Relaxed structures: CaPtZnAl2

In CaPtZnAl2, one Zn atom in 9 was replaced by Mg or Au. All runs used one cell of 45 atoms, in which the atoms and the lattice relaxed.

CaPtZnAl2 (I4mm), relaxed in r2SCAN:
{"group": "I4mm", "cell": {"a": 4.164, "c": 11.0}, "sites": [["Al", "4b", 0, 0.5, 0.246], ["Ca", "2a", 0, 0, 0.998], ["Pt", "2a", 0, 0, 0.6224], ["Zn", "2a", 0, 0, 0.3921]]}

CaPtZnAl2 (I4mm), relaxed in HSE06:
{"group": "I4mm", "cell": {"a": 4.191, "c": 11.071}, "sites": [["Al", "4b", 0, 0.5, 0.2441], ["Ca", "2a", 0, 0, 0.9984], ["Pt", "2a", 0, 0, 0.6241], ["Zn", "2a", 0, 0, 0.3938]]}

CaPtZnAl2 (I4mm), relaxed in HISS:
{"group": "I4mm", "cell": {"a": 4.189, "c": 11.033}, "sites": [["Al", "4b", 0, 0.5, 0.244], ["Ca", "2a", 0, 0, 0.9981], ["Pt", "2a", 0, 0, 0.6245], ["Zn", "2a", 0, 0, 0.3939]]}

Mg substituting for Zn in CaPtZnAl2 (I4mm), 1 in 9, relaxed in r2SCAN:
{"group": "I4mm", "cell": {"a": 12.529, "c": 11.06}, "sites": [["Al", "4b", 0, 0.5, 0.2537], ["Al", "8d", 0, 0.1706, 0.2533], ["Al", "8d", 0, 0.1715, 0.7605], ["Al", "16e", 0.1662, 0.3336, 0.754], ["Ca", "2a", 0, 0, 0.0022], ["Ca", "8c", 0.1715, 0.1715, 0.4983], ["Ca", "8d", 0, 0.3341, 0.0037], ["Mg", "2a", 0, 0, 0.5946], ["Pt", "2a", 0, 0, 0.3643], ["Pt", "8c", 0.1677, 0.1677, 0.8791], ["Pt", "8d", 0, 0.3352, 0.3783], ["Zn", "8c", 0.1667, 0.1667, 0.1089], ["Zn", "8d", 0, 0.3312, 0.6077]]}

Mg substituting for Zn in CaPtZnAl2 (I4mm), 1 in 9, relaxed in PBEsol:
{"group": "I4mm", "cell": {"a": 12.404, "c": 11.124}, "sites": [["Al", "4b", 0, 0.5, 0.253], ["Al", "8d", 0, 0.1707, 0.2527], ["Al", "8d", 0, 0.1709, 0.7608], ["Al", "16e", 0.1662, 0.3336, 0.7537], ["Ca", "2a", 0, 0, 0.0023], ["Ca", "8c", 0.1715, 0.1715, 0.4974], ["Ca", "8d", 0, 0.3342, 0.0036], ["Mg", "2a", 0, 0, 0.5943], ["Pt", "2a", 0, 0, 0.3655], ["Pt", "8c", 0.168, 0.168, 0.8811], ["Pt", "8d", 0, 0.3352, 0.38], ["Zn", "8c", 0.1667, 0.1667, 0.108], ["Zn", "8d", 0, 0.3306, 0.6069]]}

Mg substituting for Zn in CaPtZnAl2 (I4mm), 1 in 9, relaxed in HSE06:
{"group": "I4mm", "cell": {"a": 12.596, "c": 11.142}, "sites": [["Al", "4b", 0, 0.5, 0.2551], ["Al", "8d", 0, 0.1706, 0.7616], ["Al", "8d", 0, 0.1708, 0.2558], ["Al", "16e", 0.1661, 0.3337, 0.7558], ["Ca", "2a", 0, 0, 0.0014], ["Ca", "8c", 0.1713, 0.1713, 0.4978], ["Ca", "8d", 0, 0.3337, 0.0033], ["Mg", "2a", 0, 0, 0.5933], ["Pt", "2a", 0, 0, 0.3633], ["Pt", "8c", 0.1677, 0.1677, 0.8775], ["Pt", "8d", 0, 0.3357, 0.3771], ["Zn", "8c", 0.1664, 0.1664, 0.1071], ["Zn", "8d", 0, 0.3309, 0.6061]]}

Au substituting for Zn in CaPtZnAl2 (I4mm), 1 in 9, relaxed in r2SCAN:
{"group": "I4mm", "cell": {"a": 12.493, "c": 11.025}, "sites": [["Al", "4b", 0, 0.5, 0.255], ["Al", "8d", 0, 0.1663, 0.2522], ["Al", "8d", 0, 0.1705, 0.7576], ["Al", "16e", 0.1658, 0.3326, 0.2528], ["Au", "2a", 0, 0, 0.6235], ["Ca", "2a", 0, 0, 0.0002], ["Ca", "8c", 0.1657, 0.1657, 0.5016], ["Ca", "8d", 0, 0.3337, 0.0021], ["Pt", "2a", 0, 0, 0.3756], ["Pt", "8c", 0.168, 0.168, 0.8772], ["Pt", "8d", 0, 0.3325, 0.3774], ["Zn", "8c", 0.1665, 0.1665, 0.1068], ["Zn", "8d", 0, 0.3344, 0.6073]]}

Au substituting for Zn in CaPtZnAl2 (I4mm), 1 in 9, relaxed in PBEsol:
{"group": "I4mm", "cell": {"a": 12.377, "c": 11.074}, "sites": [["Al", "4b", 0, 0.5, 0.2549], ["Al", "8d", 0, 0.1663, 0.2521], ["Al", "8d", 0, 0.1705, 0.7573], ["Al", "16e", 0.1656, 0.3325, 0.2524], ["Au", "2a", 0, 0, 0.6223], ["Ca", "2a", 0, 0, 0.9994], ["Ca", "8c", 0.1658, 0.1658, 0.5014], ["Ca", "8d", 0, 0.3336, 0.0017], ["Pt", "2a", 0, 0, 0.3777], ["Pt", "8c", 0.1683, 0.1683, 0.8786], ["Pt", "8d", 0, 0.3326, 0.3791], ["Zn", "8c", 0.1664, 0.1664, 0.1058], ["Zn", "8d", 0, 0.3345, 0.6066]]}

Au substituting for Zn in CaPtZnAl2 (I4mm), 1 in 9, relaxed in HSE06:
{"group": "I4mm", "cell": {"a": 12.557, "c": 11.108}, "sites": [["Al", "4b", 0, 0.5, 0.2576], ["Al", "8d", 0, 0.1657, 0.254], ["Al", "8d", 0, 0.1701, 0.7589], ["Al", "16e", 0.1655, 0.3324, 0.2544], ["Au", "2a", 0, 0, 0.6245], ["Ca", "2a", 0, 0, 0.9995], ["Ca", "8c", 0.1653, 0.1653, 0.5017], ["Ca", "8d", 0, 0.3335, 0.0013], ["Pt", "2a", 0, 0, 0.3761], ["Pt", "8c", 0.1681, 0.1681, 0.8752], ["Pt", "8d", 0, 0.332, 0.376], ["Zn", "8c", 0.1663, 0.1663, 0.1046], ["Zn", "8d", 0, 0.3349, 0.6056]]}

Au substituting for Zn in CaPtZnAl2 (I4mm), 1 in 9, relaxed in HISS:
{"group": "I4mm", "cell": {"a": 12.545, "c": 11.083}, "sites": [["Al", "4b", 0, 0.5, 0.2579], ["Al", "8d", 0, 0.1655, 0.2539], ["Al", "8d", 0, 0.1704, 0.7594], ["Al", "16e", 0.1654, 0.3323, 0.2543], ["Au", "2a", 0, 0, 0.6251], ["Ca", "2a", 0, 0, 0.9997], ["Ca", "8c", 0.1654, 0.1654, 0.5019], ["Ca", "8d", 0, 0.3335, 0.0016], ["Pt", "2a", 0, 0, 0.376], ["Pt", "8c", 0.1683, 0.1683, 0.8748], ["Pt", "8d", 0, 0.3319, 0.3757], ["Zn", "8c", 0.1662, 0.1662, 0.1044], ["Zn", "8d", 0, 0.335, 0.6055]]}
